Relaxed structures: MoRh2Ga

Superlattices of MoRh2Ga and MoCo2Ga were built with (001) interfaces. Each has n planes of Rh and then n of Co, and n was varied. Each stands free: its atoms and lattice relaxed, so the two kinds of layer share one in-plane lattice. The two pure crystals are given unstrained, in the same structure.

MoRh2Ga (I4/mmm), relaxed in PBEsol (VASP):
{"group": "I4/mmm", "cell": {"a": 3.859, "c": 7.511}, "sites": [["Ga", "2b", 0, 0, 0.5], ["Mo", "2a", 0, 0, 0], ["Rh", "4d", 0, 0.5, 0.25]]}
